Crystal record: HgZn3Se4 (Cm)

HgZn3Se4 was modelled from HgZn3S4 (Cm; itself made from ZnS by substitution) by replacing S by Se.

GPAW relaxed the cell in PBEsol, with GPAW's PBE PAW data sets, plane waves to 500 eV, Gaussian smearing of 0.02 eV. That geometry also served for the hybrid HSE06@PBE (GPAW). A copy was also relaxed with the machine-learned potential MACE-MPA-0.

Computing times, on virtual CPUs of a shared server
Method | k-points | One run
PBEsol (GPAW) | 7×5×7 | 3.2 min on 8 CPUs
HSE06@PBE (GPAW) | 4×3×4 | 11 min on 4 CPUs
MACE-MPA-0 | n/a | under 1 s on 1 CPU
One run is the wall time to compute the 8-atom cell from scratch, at fixed geometry with those k-points, plus any analysis of its bands, orbitals and charges, which differs between methods.

Spin-orbit coupling is left out of the properties listed below, though the crystal holds Hg.

The crystal is monoclinic (Cm). Its primitive cell in POSCAR format:
HgZn3Se4
1.0
0 4.0516 0
-3.305 0 6.2217
4.2707 -2.0258 6.2237
Se Zn Hg
4 3 1
Direct
0.6987 0.9701 0.3975
0.437 0.8802 0.874
0.1853 0.4777 0.3707
0.9265 0.4244 0.8529
0.2538 0.082 0.5077
0.0005 0.6648 0.0009
0.7445 0.5866 0.4891
0.5036 0.1643 0.0073

Zn has 4 Se at 2.42 to 2.48 Å; Hg has 4 Se at 2.61 to 2.62 Å.

Property | Method and value
Band gap (eV) | PBEsol gives 0.49, HSE06@PBE gives 1.48
Formation energy (eV/atom) | PBEsol gives −0.536, MACE-MPA-0 gives −0.577
Volume per atom (Å³) | PBEsol gives 23.87, MACE-MPA-0 gives 25.42
Bulk modulus (GPa) | MACE-MPA-0 gives 51
Harmonic-mean electron mass (m_e) | PBEsol gives 0.056
Harmonic-mean hole mass (m_e) | PBEsol gives 0.15

In PBEsol the gap is direct; the valence edge is mainly Se p; the conduction edge is mainly Zn s, Se s and Hg s.

At 0 K, MACE-MPA-0 finds no imaginary vibration in a supercell of 16 atoms.